Relaxed structures: V4Pt

In V4Pt, every V atom was replaced by Ti, Mo or W. Each began in the structure of V4Pt, and the atoms and the lattice relaxed within its symmetry.

V4Pt (R-3m), relaxed in r2SCAN+SOC:
{"group": "R-3m", "cell": {"a": 4.23, "c": 13.023}, "sites": [["Pt", "3a", 0, 0, 0], ["V", "6c", 0, 0, 0.2018], ["V", "6c", 0, 0, 0.407]]}

Ti4Pt (R-3m), relaxed in PBEsol:
{"group": "R-3m", "cell": {"a": 4.43, "c": 13.763}, "sites": [["Pt", "3a", 0, 0, 0], ["Ti", "6c", 0, 0, 0.1918], ["Ti", "6c", 0, 0, 0.4012]]}

Ti4Pt (R-3m), relaxed in r2SCAN+SOC:
{"group": "R-3m", "cell": {"a": 4.473, "c": 13.875}, "sites": [["Pt", "3a", 0, 0, 0], ["Ti", "6c", 0, 0, 0.1901], ["Ti", "6c", 0, 0, 0.4016]]}

Mo4Pt (R-3m), relaxed in PBEsol:
{"group": "R-3m", "cell": {"a": 4.443, "c": 13.445}, "sites": [["Mo", "6c", 0, 0, 0.2098], ["Mo", "6c", 0, 0, 0.4095], ["Pt", "3a", 0, 0, 0]]}

Mo4Pt (R-3m), relaxed in r2SCAN+SOC:
{"group": "R-3m", "cell": {"a": 4.468, "c": 13.54}, "sites": [["Mo", "6c", 0, 0, 0.2097], ["Mo", "6c", 0, 0, 0.4096], ["Pt", "3a", 0, 0, 0]]}

W4Pt (R-3m), relaxed in PBEsol:
{"group": "R-3m", "cell": {"a": 4.478, "c": 13.536}, "sites": [["Pt", "3a", 0, 0, 0], ["W", "6c", 0, 0, 0.2076], ["W", "6c", 0, 0, 0.4066]]}

W4Pt (R-3m), relaxed in r2SCAN+SOC:
{"group": "R-3m", "cell": {"a": 4.495, "c": 13.611}, "sites": [["Pt", "3a", 0, 0, 0], ["W", "6c", 0, 0, 0.2073], ["W", "6c", 0, 0, 0.4065]]}

W4Pt (R-3m), held on the lattice of V4Pt, relaxed in r2SCAN:
{"group": "R-3m", "cell": {"a": 4.231, "c": 13.034}, "sites": [["Pt", "3a", 0, 0, 0], ["W", "6c", 0, 0, 0.2073], ["W", "6c", 0, 0, 0.4061]]}

W4Pt (R-3m), held on the lattice of V4Pt, relaxed in PBEsol:
{"group": "R-3m", "cell": {"a": 4.21, "c": 12.91}, "sites": [["Pt", "3a", 0, 0, 0], ["W", "6c", 0, 0, 0.2071], ["W", "6c", 0, 0, 0.4059]]}

W4Pt (R-3m), held on the lattice of V4Pt, relaxed in r2SCAN+SOC:
{"group": "R-3m", "cell": {"a": 4.23, "c": 13.023}, "sites": [["Pt", "3a", 0, 0, 0], ["W", "6c", 0, 0, 0.207], ["W", "6c", 0, 0, 0.406]]}
